Relaxed structures: MgO

In MgO, one Mg atom in 27 was replaced by Be, Ca or Er. All runs used one cell of 54 atoms, in which the atoms and the lattice relaxed.

Be substituting for Mg in MgO (Fm-3m), 1 in 27, relaxed in HSE06 (VASP):
{"group": "R3m", "cell": {"a": 8.885, "c": 21.835}, "sites": [["Be", "3a", 0, 0, 0.0277], ["Mg", "3a", 0, 0, 0.3337], ["Mg", "3a", 0, 0, 0.6668], ["Mg", "9b", 0.1083, 0.2166, 0.8921], ["Mg", "9b", 0.1104, 0.5552, 0.89], ["Mg", "9b", 0.1109, 0.2218, 0.5557], ["Mg", "9b", 0.2199, 0.4399, 0.7807], ["Mg", "9b", 0.221, 0.1105, 0.4452], ["Mg", "9b", 0.2219, 0.1109, 0.7783], ["Mg", "18c", 0.005, 0.3352, 0.6658], ["O", "3a", 0, 0, 0.168], ["O", "3a", 0, 0, 0.5001], ["O", "3a", 0, 0, 0.8338], ["O", "9b", 0.1012, 0.2025, 0.0539], ["O", "9b", 0.1105, 0.5553, 0.3896], ["O", "9b", 0.1111, 0.5555, 0.0559], ["O", "9b", 0.2184, 0.4367, 0.6098], ["O", "9b", 0.2218, 0.4436, 0.9455], ["O", "9b", 0.222, 0.111, 0.6114], ["O", "18c", 0.0001, 0.3347, 0.833]]}

Be substituting for Mg in MgO (Fm-3m), 1 in 27, relaxed in PBEsol (VASP):
{"group": "R3m", "cell": {"a": 8.904, "c": 21.869}, "sites": [["Be", "3a", 0, 0, 0.0245], ["Mg", "3a", 0, 0, 0.3337], ["Mg", "3a", 0, 0, 0.667], ["Mg", "9b", 0.1085, 0.217, 0.892], ["Mg", "9b", 0.1106, 0.5553, 0.89], ["Mg", "9b", 0.111, 0.2219, 0.5559], ["Mg", "9b", 0.2204, 0.4409, 0.7803], ["Mg", "9b", 0.2212, 0.1106, 0.4452], ["Mg", "9b", 0.2218, 0.1109, 0.7784], ["Mg", "18c", 0.0047, 0.3352, 0.6661], ["O", "3a", 0, 0, 0.1679], ["O", "3a", 0, 0, 0.5002], ["O", "3a", 0, 0, 0.8339], ["O", "9b", 0.1016, 0.2033, 0.0537], ["O", "9b", 0.1106, 0.5553, 0.3897], ["O", "9b", 0.111, 0.5555, 0.056], ["O", "9b", 0.2192, 0.4384, 0.6104], ["O", "9b", 0.2219, 0.4438, 0.9455], ["O", "9b", 0.222, 0.111, 0.6115], ["O", "18c", 0.0001, 0.3346, 0.8332]]}

Be substituting for Mg in MgO (Fm-3m), 1 in 27, relaxed in r2SCAN (VASP):
{"group": "R3m", "cell": {"a": 8.875, "c": 21.806}, "sites": [["Be", "3a", 0, 0, 0.0266], ["Mg", "3a", 0, 0, 0.3337], ["Mg", "3a", 0, 0, 0.6669], ["Mg", "9b", 0.1084, 0.2168, 0.892], ["Mg", "9b", 0.1105, 0.5553, 0.89], ["Mg", "9b", 0.1109, 0.2218, 0.5558], ["Mg", "9b", 0.2201, 0.4401, 0.7805], ["Mg", "9b", 0.2212, 0.1106, 0.4451], ["Mg", "9b", 0.2218, 0.1109, 0.7783], ["Mg", "18c", 0.0048, 0.3351, 0.6659], ["O", "3a", 0, 0, 0.168], ["O", "3a", 0, 0, 0.5001], ["O", "3a", 0, 0, 0.8338], ["O", "9b", 0.1016, 0.2033, 0.054], ["O", "9b", 0.1106, 0.5553, 0.3896], ["O", "9b", 0.111, 0.5555, 0.0559], ["O", "9b", 0.2186, 0.4373, 0.61], ["O", "9b", 0.2218, 0.4437, 0.9455], ["O", "9b", 0.2219, 0.111, 0.6114], ["O", "18c", 0.0001, 0.3346, 0.8331]]}

Be substituting for Mg in MgO (Fm-3m), 1 in 27, relaxed in MS-PBEl (VASP):
{"group": "R3m", "cell": {"a": 8.97, "c": 22.048}, "sites": [["Be", "3a", 0, 0, 0.028], ["Mg", "3a", 0, 0, 0.3337], ["Mg", "3a", 0, 0, 0.6668], ["Mg", "9b", 0.1082, 0.2165, 0.8922], ["Mg", "9b", 0.1104, 0.5552, 0.89], ["Mg", "9b", 0.1109, 0.2218, 0.5557], ["Mg", "9b", 0.2199, 0.4398, 0.7807], ["Mg", "9b", 0.2209, 0.1104, 0.4452], ["Mg", "9b", 0.2219, 0.1109, 0.7783], ["Mg", "18c", 0.0052, 0.3352, 0.6658], ["O", "3a", 0, 0, 0.1681], ["O", "3a", 0, 0, 0.5001], ["O", "3a", 0, 0, 0.8338], ["O", "9b", 0.1011, 0.2023, 0.0539], ["O", "9b", 0.1105, 0.5553, 0.3896], ["O", "9b", 0.1111, 0.2222, 0.3893], ["O", "9b", 0.2181, 0.4363, 0.6096], ["O", "9b", 0.2217, 0.4435, 0.9455], ["O", "9b", 0.222, 0.111, 0.6114], ["O", "18c", 0.0001, 0.3348, 0.833]]}

Ca substituting for Mg in MgO (Fm-3m), 1 in 27, relaxed in HSE06 (VASP):
{"group": "Fm-3m", "cell": {"a": 12.68}, "sites": [["Ca", "4a", 0, 0, 0], ["Mg", "24e", 0, 0, 0.3342], ["Mg", "32f", 0.1665, 0.1665, 0.3335], ["Mg", "48h", 0, 0.1683, 0.1683], ["O", "4b", 0, 0, 0.5], ["O", "24e", 0, 0, 0.175], ["O", "32f", 0.1667, 0.1667, 0.1667], ["O", "48i", 0, 0.1667, 0.3333]]}

Ca substituting for Mg in MgO (Fm-3m), 1 in 27, relaxed in PBEsol (VASP):
{"group": "Fm-3m", "cell": {"a": 12.707}, "sites": [["Ca", "4a", 0, 0, 0], ["Mg", "24e", 0, 0, 0.3343], ["Mg", "32f", 0.1665, 0.1665, 0.3335], ["Mg", "48h", 0, 0.1681, 0.1681], ["O", "4b", 0, 0, 0.5], ["O", "24e", 0, 0, 0.1747], ["O", "32f", 0.1667, 0.1667, 0.1667], ["O", "48i", 0, 0.1667, 0.3333]]}

Ca substituting for Mg in MgO (Fm-3m), 1 in 27, relaxed in r2SCAN (VASP):
{"group": "Fm-3m", "cell": {"a": 12.669}, "sites": [["Ca", "4a", 0, 0, 0], ["Mg", "24e", 0, 0, 0.3343], ["Mg", "32f", 0.1665, 0.1665, 0.3335], ["Mg", "48h", 0, 0.1683, 0.1683], ["O", "4b", 0, 0, 0.5], ["O", "24e", 0, 0, 0.1753], ["O", "32f", "1/6", "1/6", "1/6"], ["O", "48i", 0, 0.1667, 0.3333]]}

Ca substituting for Mg in MgO (Fm-3m), 1 in 27, relaxed in MS-PBEl (VASP):
{"group": "Fm-3m", "cell": {"a": 12.805}, "sites": [["Ca", "4a", 0, 0, 0], ["Mg", "24e", 0, 0, 0.3342], ["Mg", "32f", 0.1665, 0.1665, 0.3335], ["Mg", "48h", 0, 0.1683, 0.1683], ["O", "4b", 0, 0, 0.5], ["O", "24e", 0, 0, 0.1752], ["O", "32f", 0.1667, 0.1667, 0.1667], ["O", "48i", 0, 0.1667, 0.3333]]}
